Relaxed structures: NbN

Films of NbN with (11-20) faces were cut to different thicknesses. Each has the bulk's composition, and bare surfaces. The in-plane lattice was held at the bulk's, and all atoms relaxed.

The (11-20) surface of NbN (P-6m2), 7.4 Å film, relaxed in PBEsol (Quantum ESPRESSO):
10
Lattice="2.8558 0 0 0 5.0816 0 0 0 18.8997" pbc="T T F"
Nb 1.428 4.342 6.609
N 0 0.717 6.686
Nb 1.428 1.698 7.962
N 0 3.382 7.967
N 0 0.883 9.45
Nb 1.428 4.247 9.45
Nb 1.428 1.698 10.938
N 0 3.382 10.933
N 0 0.717 12.214
Nb 1.428 4.342 12.29
